Relaxed structures: MgHgZnSe3

One point defect at a time was put into MgHgZnSe3: Hg-on-Se antisite (next to 1 Mg and 3 Zn); F interstitial. The perfect cell has 24 atoms. Its lattice was held, and the atoms relaxed.

MgHgZnSe3 (P3m1), relaxed in r2SCAN+SOC (our DFT code):
{"group": "P3m1", "cell": {"a": 4.193, "c": 10.255}, "sites": [["Hg", "1c", "2/3", "1/3", 0.6668], ["Mg", "1a", 0, 0, 0.0054], ["Se", "1a", 0, 0, 0.2575], ["Se", "1b", "1/3", "2/3", 0.5669], ["Se", "1c", "2/3", "1/3", 0.9251], ["Zn", "1b", "1/3", "2/3", 0.3283]]}

MgHgZnSe3 (P3m1), relaxed in LDA (CP2K):
{"group": "P3m1", "cell": {"a": 4.149, "c": 10.143}, "sites": [["Hg", "1b", "1/3", "2/3", 0.3352], ["Mg", "1a", 0, 0, 0.9926], ["Se", "1a", 0, 0, 0.7395], ["Se", "1b", "1/3", "2/3", 0.0766], ["Se", "1c", "2/3", "1/3", 0.434], ["Zn", "1c", "2/3", "1/3", 0.6721]]}

A neutral Hg-on-Se antisite (next to 1 Mg and 3 Zn) in MgHgZnSe3 (P3m1), 24-atom cell, relaxed in r2SCAN (our DFT code):
{"group": "P3m1", "cell": {"a": 8.39, "c": 10.28}, "sites": [["Hg", "1a", 0, 0, 0.7256], ["Hg", "1b", "1/3", "2/3", 0.3128], ["Hg", "3d", 0.325, 0.1625, 0.3412], ["Mg", "1a", 0, 0, 0.0065], ["Mg", "3d", 0.5022, 0.0045, 0.9936], ["Se", "1b", "1/3", "2/3", 0.0565], ["Se", "1c", "2/3", "1/3", 0.4272], ["Se", "3d", 0.1715, 0.3431, 0.4382], ["Se", "3d", 0.3332, 0.1666, 0.0775], ["Se", "3d", 0.5027, 0.0054, 0.7433], ["Zn", "1c", "2/3", "1/3", 0.6622], ["Zn", "3d", 0.1788, 0.3576, 0.6759]]}

A neutral Hg-on-Se antisite (next to 1 Mg and 3 Zn) in MgHgZnSe3 (P3m1), 24-atom cell, relaxed in PBEsol (our DFT code):
{"group": "P3m1", "cell": {"a": 8.353, "c": 10.211}, "sites": [["Hg", "1a", 0, 0, 0.7218], ["Hg", "1b", "1/3", "2/3", 0.3145], ["Hg", "3d", 0.3249, 0.1625, 0.3416], ["Mg", "1a", 0, 0, 0.0021], ["Mg", "3d", 0.5025, 0.005, 0.9943], ["Se", "1b", "1/3", "2/3", 0.0586], ["Se", "1c", "2/3", "1/3", 0.4258], ["Se", "3d", 0.1715, 0.3429, 0.4379], ["Se", "3d", 0.3324, 0.1662, 0.0794], ["Se", "3d", 0.503, 0.006, 0.7425], ["Zn", "1c", "2/3", "1/3", 0.6615], ["Zn", "3d", 0.1791, 0.3582, 0.6762]]}

A neutral Hg-on-Se antisite (next to 1 Mg and 3 Zn) in MgHgZnSe3 (P3m1), 24-atom cell, relaxed in r2SCAN+SOC (our DFT code):
{"group": "P3m1", "cell": {"a": 8.386, "c": 10.255}, "sites": [["Hg", "1a", 0, 0, 0.7261], ["Hg", "1b", "1/3", "2/3", 0.3179], ["Hg", "3d", 0.3266, 0.1633, 0.3395], ["Mg", "1a", 0, 0, 0.004], ["Mg", "3d", 0.5017, 0.0033, 0.9939], ["Se", "1b", "1/3", "2/3", 0.0616], ["Se", "1c", "2/3", "1/3", 0.4273], ["Se", "3d", 0.1703, 0.3406, 0.4369], ["Se", "3d", 0.3331, 0.1666, 0.0771], ["Se", "3d", 0.5023, 0.0045, 0.7429], ["Zn", "1c", "2/3", "1/3", 0.6637], ["Zn", "3d", 0.177, 0.3541, 0.6762]]}

A neutral Hg-on-Se antisite (next to 1 Mg and 3 Zn) in MgHgZnSe3 (P3m1), 24-atom cell, relaxed in LDA (CP2K):
{"group": "P3m1", "cell": {"a": 8.299, "c": 10.143}, "sites": [["Hg", "1a", 0, 0, 0.7235], ["Hg", "1b", "1/3", "2/3", 0.3195], ["Hg", "3d", 0.3264, 0.1632, 0.3407], ["Mg", "1a", 0, 0, 0.0035], ["Mg", "3d", 0.5019, 0.0037, 0.9926], ["Se", "1b", "1/3", "2/3", 0.0625], ["Se", "1c", "2/3", "1/3", 0.4267], ["Se", "3d", 0.1704, 0.3408, 0.4379], ["Se", "3d", 0.3336, 0.1668, 0.0793], ["Se", "3d", 0.5027, 0.0055, 0.7405], ["Zn", "1c", "2/3", "1/3", 0.6627], ["Zn", "3d", 0.1777, 0.3554, 0.6761]]}

A neutral F interstitial in MgHgZnSe3 (P3m1), 24-atom cell, relaxed in r2SCAN (our DFT code):
{"group": "P3m1", "cell": {"a": 8.39, "c": 10.28}, "sites": [["F", "1a", 0, 0, 0.948], ["Hg", "1c", "2/3", "1/3", 0.2942], ["Hg", "3d", 0.1722, 0.3444, 0.3574], ["Mg", "1b", "1/3", "2/3", 0.0018], ["Mg", "3d", 0.2774, 0.1387, 0.9987], ["Se", "1a", 0, 0, 0.4441], ["Se", "1b", "1/3", "2/3", 0.7476], ["Se", "1c", "2/3", "1/3", 0.0504], ["Se", "3d", 0.1761, 0.3522, 0.1026], ["Se", "3d", 0.3345, 0.1673, 0.7486], ["Se", "3d", 0.5096, 0.0193, 0.4446], ["Zn", "1a", 0, 0, 0.6836], ["Zn", "3d", 0.5028, 0.0056, 0.6839]]}

A neutral F interstitial in MgHgZnSe3 (P3m1), 24-atom cell, relaxed in PBEsol (our DFT code):
{"group": "P3m1", "cell": {"a": 8.353, "c": 10.211}, "sites": [["F", "1a", 0, 0, 0.9482], ["Hg", "1c", "2/3", "1/3", 0.2958], ["Hg", "3d", 0.1719, 0.3438, 0.3584], ["Mg", "1b", "1/3", "2/3", 0.9988], ["Mg", "3d", 0.2797, 0.1399, 0.0002], ["Se", "1a", 0, 0, 0.444], ["Se", "1b", "1/3", "2/3", 0.7438], ["Se", "1c", "2/3", "1/3", 0.0505], ["Se", "3d", 0.1767, 0.3534, 0.1039], ["Se", "3d", 0.3346, 0.1673, 0.7479], ["Se", "3d", 0.5098, 0.0196, 0.4436], ["Zn", "1a", 0, 0, 0.6839], ["Zn", "3d", 0.5031, 0.0063, 0.6832]]}

A neutral F interstitial in MgHgZnSe3 (P3m1), 24-atom cell, relaxed in r2SCAN+SOC (our DFT code):
{"group": "P3m1", "cell": {"a": 8.386, "c": 10.255}, "sites": [["F", "1a", 0, 0, 0.9479], ["Hg", "1c", "2/3", "1/3", 0.2961], ["Hg", "3d", 0.1718, 0.3435, 0.3575], ["Mg", "1b", "1/3", "2/3", 0.0024], ["Mg", "3d", 0.2783, 0.1391, 0.9992], ["Se", "1a", 0, 0, 0.4435], ["Se", "1b", "1/3", "2/3", 0.7476], ["Se", "1c", "2/3", "1/3", 0.0517], ["Se", "3d", 0.176, 0.352, 0.1029], ["Se", "3d", 0.3347, 0.1674, 0.7481], ["Se", "3d", 0.5091, 0.0182, 0.4434], ["Zn", "1a", 0, 0, 0.6839], ["Zn", "3d", 0.5027, 0.0054, 0.6834]]}

A neutral F interstitial in MgHgZnSe3 (P3m1), 24-atom cell, relaxed in LDA (CP2K):
{"group": "P3m1", "cell": {"a": 8.299, "c": 10.143}, "sites": [["F", "1a", 0, 0, 0.9435], ["Hg", "1c", "2/3", "1/3", 0.3013], ["Hg", "3d", 0.17, 0.34, 0.3578], ["Mg", "1b", "1/3", "2/3", 0.9967], ["Mg", "3d", 0.2852, 0.1426, 0.0001], ["Se", "1a", 0, 0, 0.4486], ["Se", "1b", "1/3", "2/3", 0.7419], ["Se", "1c", "2/3", "1/3", 0.0536], ["Se", "3d", 0.1761, 0.3521, 0.1028], ["Se", "3d", 0.3361, 0.168, 0.747], ["Se", "3d", 0.5086, 0.0172, 0.4432], ["Zn", "1a", 0, 0, 0.6911], ["Zn", "3d", 0.503, 0.0061, 0.6824]]}
